Computed properties of CuAu2Sn4 (R-3m)

This crystal was derived from PdAu2In4 (R-3m) by replacing In by Sn, then replacing Pd by Cu.

Method
The geometry is from r2SCAN (our DFT code, 500 eV cutoff) under symmetry constraints. Values from PBEsol (our DFT code) follow a separate relaxation.

Computing times, on virtual CPUs of a shared AMD EPYC server
Method | k-points | One run
r2SCAN (our DFT code) | 10×10×10 | 1.9 min on 1 CPU
r2SCAN (VASP) | 10×10×10 | not given
PBEsol (our DFT code) | 10×10×10 | 1.7 min on 1 CPU
r2SCAN (our DFT code, second run) | 10×10×10 | 69 s on 1 CPU
HSE06 (our DFT code) | 8×8×8 | 77 s on 12 CPUs
HSE12s (our DFT code) | 8×8×8 | 64 s on 12 CPUs
One run is the wall time to compute the 7-atom cell from scratch, at fixed geometry with those k-points, plus any analysis of its bands, orbitals and charges, which differs between methods.

The density of states is a broadened average over interpolated bands, and can be 20% or more from the value at the Fermi level itself.

Properties
Property | r2SCAN | PBEsol
Formation energy (eV/atom) | −0.048 | −0.141
Volume per atom (Å³) | 22.68 | 22.28
Bulk modulus (GPa) | n/a | 84
Density of states at E_F (states/eV per atom) | 0.39 | 0.41
Shear modulus (GPa) | n/a | 20
Debye temperature from elasticity (K) | n/a | 168
Highest phonon at Γ (cm⁻¹) | n/a | 202

It has no band gap in r2SCAN. It has none in HSE06 or HSE12s either. The machine-learned potential SevenNet-0 has no result, as it relaxes the parent to another structure.

Stability
At 0 K, PBEsol finds no imaginary vibration at the zone centre.

Structure
Trigonal, R-3m (No. 166, hexagonal axes), with a = 4.464 Å, c = 27.599 Å
Cu 3a (0, 0, 0)
Sn 6c (0, 0, 0.2017), 6c (0, 0, 0.3737)
Au 6c (0, 0, 0.0945)